Relaxed structures: TiSnS4

Biaxial strain was applied to TiSnS4 in the (0001) plane. Positive strain is tensile. The atoms and the rest of the lattice relaxed, so that the only stress is the imposed one.

TiSnS4 (P-3m1), relaxed in LDA (CP2K):
{"group": "P-3m1", "cell": {"a": 3.493, "c": 11.085}, "sites": [["S", "2d", "1/3", "2/3", 0.3641], ["S", "2d", "1/3", "2/3", 0.8789], ["Sn", "1b", 0, 0, 0.5], ["Ti", "1a", 0, 0, 0]]}

TiSnS4 (P-3m1), -1.6% biaxial strain in the (0001) plane, relaxed in PBE+D3(BJ) (VASP):
{"group": "P-3m1", "cell": {"a": 3.474, "c": 11.463}, "sites": [["S", "2d", "1/3", "2/3", 0.3653], ["S", "2d", "1/3", "2/3", 0.8795], ["Sn", "1b", 0, 0, 0.5], ["Ti", "1a", 0, 0, 0]]}

TiSnS4 (P-3m1), -1.6% biaxial strain in the (0001) plane, relaxed in LDA (CP2K):
{"group": "P-3m1", "cell": {"a": 3.437, "c": 11.242}, "sites": [["S", "2d", "1/3", "2/3", 0.3644], ["S", "2d", "1/3", "2/3", 0.8784], ["Sn", "1b", 0, 0, 0.5], ["Ti", "1a", 0, 0, 0]]}

TiSnS4 (P-3m1), -0.8% biaxial strain in the (0001) plane, relaxed in PBE+D3(BJ) (VASP):
{"group": "P-3m1", "cell": {"a": 3.503, "c": 11.408}, "sites": [["S", "2d", "1/3", "2/3", 0.3655], ["S", "2d", "1/3", "2/3", 0.8799], ["Sn", "1b", 0, 0, 0.5], ["Ti", "1a", 0, 0, 0]]}

TiSnS4 (P-3m1), -0.8% biaxial strain in the (0001) plane, relaxed in LDA (CP2K):
{"group": "P-3m1", "cell": {"a": 3.465, "c": 11.163}, "sites": [["S", "2d", "1/3", "2/3", 0.3642], ["S", "2d", "1/3", "2/3", 0.8787], ["Sn", "1b", 0, 0, 0.5], ["Ti", "1a", 0, 0, 0]]}

TiSnS4 (P-3m1), +0.8% biaxial strain in the (0001) plane, relaxed in PBE+D3(BJ) (VASP):
{"group": "P-3m1", "cell": {"a": 3.559, "c": 11.292}, "sites": [["S", "2d", "1/3", "2/3", 0.3658], ["S", "2d", "1/3", "2/3", 0.8809], ["Sn", "1b", 0, 0, 0.5], ["Ti", "1a", 0, 0, 0]]}

TiSnS4 (P-3m1), +0.8% biaxial strain in the (0001) plane, relaxed in LDA (CP2K):
{"group": "P-3m1", "cell": {"a": 3.521, "c": 11.007}, "sites": [["S", "2d", "1/3", "2/3", 0.364], ["S", "2d", "1/3", "2/3", 0.8791], ["Sn", "1b", 0, 0, 0.5], ["Ti", "1a", 0, 0, 0]]}

TiSnS4 (P-3m1), +1.6% biaxial strain in the (0001) plane, relaxed in PBE+D3(BJ) (VASP):
{"group": "P-3m1", "cell": {"a": 3.587, "c": 11.232}, "sites": [["S", "2d", "1/3", "2/3", 0.366], ["S", "2d", "1/3", "2/3", 0.8814], ["Sn", "1b", 0, 0, 0.5], ["Ti", "1a", 0, 0, 0]]}

TiSnS4 (P-3m1), +1.6% biaxial strain in the (0001) plane, relaxed in r2SCAN+rVV10 (VASP):
{"group": "P-3m1", "cell": {"a": 3.606, "c": 11.559}, "sites": [["S", "2d", "1/3", "2/3", 0.3716], ["S", "2d", "1/3", "2/3", 0.8853], ["Sn", "1b", 0, 0, 0.5], ["Ti", "1a", 0, 0, 0]]}

TiSnS4 (P-3m1), +1.6% biaxial strain in the (0001) plane, relaxed in LDA (CP2K):
{"group": "P-3m1", "cell": {"a": 3.549, "c": 10.93}, "sites": [["S", "2d", "1/3", "2/3", 0.3638], ["S", "2d", "1/3", "2/3", 0.8794], ["Sn", "1b", 0, 0, 0.5], ["Ti", "1a", 0, 0, 0]]}

TiSnS4 (P-3m1), +1.6% biaxial strain in the (0001) plane, other dimensions held, relaxed in PBE+D3(BJ) (VASP):
{"group": "P-3m1", "cell": {"a": 3.587, "c": 11.351}, "sites": [["S", "2d", "1/3", "2/3", 0.3672], ["S", "2d", "1/3", "2/3", 0.8824], ["Sn", "1b", 0, 0, 0.5], ["Ti", "1a", 0, 0, 0]]}

TiSnS4 (P-3m1), +1.6% biaxial strain in the (0001) plane, other dimensions held, relaxed in LDA (CP2K):
{"group": "P-3m1", "cell": {"a": 3.549, "c": 11.089}, "sites": [["S", "2d", "1/3", "2/3", 0.3656], ["S", "2d", "1/3", "2/3", 0.881], ["Sn", "1b", 0, 0, 0.5], ["Ti", "1a", 0, 0, 0]]}
